Computed properties of La3AuIn2 (P4/mmm)

La3AuIn2 was derived from La3AuZn2 (P4/mmm) by replacing Zn by In.

The geometry is from r2SCAN (our DFT code, 500 eV cutoff) under symmetry constraints. Values from the hybrid HSE06 (our DFT code) follow a separate relaxation.

Computing times, on virtual CPUs of a shared Intel Xeon server
Method | k-points | One run
r2SCAN (our DFT code) | 9×9×3 | 51 s on 1 CPU
r2SCAN+D3(BJ)-ATM (our DFT code) | 9×9×3 | 32 s on 1 CPU
HSE06 (our DFT code) | 7×7×3 | 80 s on 4 CPUs
HSE12 (our DFT code) | 7×7×3 | 66 s on 4 CPUs
One run is the wall time to compute the 6-atom cell from scratch, at fixed geometry with those k-points, plus any analysis of its bands, orbitals and charges, which differs between methods.

The plasma energy is the unscreened one, from the bands' slopes on the Fermi surface, which was sampled on a fine grid of its own, and not on the k-mesh. It is not the plasmon's energy, which is shifted by transitions between bands. Among metals that have been measured, Drude fits to optical data mostly come within 10% of such values for simple and noble metals. They are up to about 40% lower for transition metals and their compounds, and lower still for strongly correlated ones. The mean over directions is a root mean square. Spin-orbit coupling can matter with Au: in tests on metals with 5d elements, it lowered the plasma energy by 5% typically and 17% at most. The product ρλ of resistivity and mean free path follows from the Fermi surface alone, which was sampled on a fine grid of its own, and not on the k-mesh. It assumes one mean free path λ for all electrons, and gives neither ρ nor λ by itself. The smaller it is, the less resistivity a thin film's or wire's surfaces add. As a guide to real films it is rough: among metals that have been measured, fits to resistivity against thickness match it for some, and are larger for most, at times tenfold. The mean over directions is a harmonic one. Spin-orbit coupling can matter with Au: in tests on W and Pt, it raised ρλ by 10 to 25%. HSE06 tends to make a metal's bands too wide and its moments too large, so a GGA is often nearer to measurement.

The crystal is tetragonal (P4/mmm). Its primitive cell in extended XYZ format, in Å:
6
Lattice="3.7709 0 0 0 3.7709 0 0 0 12.4703" pbc="T T T"
In 1.885 1.885 2.19
In 1.885 1.885 10.28
La 0 0 0
La 0 0 4.365
La 0 0 8.105
Au 1.885 1.885 6.235

Formation energy (eV/atom): r2SCAN gives −0.703, HSE06 gives −0.679
Volume per atom (Å³): r2SCAN gives 29.55, HSE06 gives 29.58
Drude plasma energy (mean over directions), in eV: r2SCAN gives 3.82
Resistivity times mean free path, ρλ (mean over directions), in 10⁻¹⁶ Ω m²: r2SCAN gives 16.9

It has no band gap in r2SCAN, and the states at the Fermi level are mainly La d. It has none in HSE06 or HSE12 either. VdW-DF2 in the program VASP disagrees on the volume per atom, giving 32.39 Å³. LDA in the program VASP disagrees on the volume per atom, giving 27.28 Å³. The machine-learned potential PET-OMAD-S has no result, as it relaxes the crystal to another structure.

At 0 K, PBEsol in our DFT code finds an imaginary vibration in a supercell of 192 atoms, which may only come from too few k-points, though HSE06 finds no imaginary vibration at the zone centre.